Relaxed structures: W3MoS8

In W3MoS8, every S atom was replaced by O or Te. Each began in the structure of W3MoS8, and the atoms and the lattice relaxed within its symmetry.

W3MoS8 (Imm2), relaxed in rev-vdW-DF2 (VASP):
{"group": "Imm2", "cell": {"a": 3.17, "b": 24.764, "c": 5.491}, "sites": [["Mo", "2a", 0, 0, 0.6676], ["S", "4d", 0, 0.0635, 0.3332], ["S", "4d", 0, 0.1863, 0.6667], ["S", "4d", 0, 0.3137, 0.6666], ["S", "4d", 0, 0.4365, 0.3335], ["W", "2b", 0, 0.5, 0.6656], ["W", "4d", 0, 0.25, 0.3333]]}

W3MoO8 (Imm2), relaxed in rev-vdW-DF2 (VASP):
{"group": "Imm2", "cell": {"a": 2.829, "b": 20.047, "c": 4.9}, "sites": [["Mo", "2a", 0, 0, 0.3328], ["O", "4d", 0, 0.0613, 0.6703], ["O", "4d", 0, 0.1882, 0.3321], ["O", "4d", 0, 0.3118, 0.3321], ["O", "4d", 0, 0.4386, 0.6655], ["W", "2b", 0, 0.5, 0.3363], ["W", "4d", 0, 0.25, 0.6654]]}
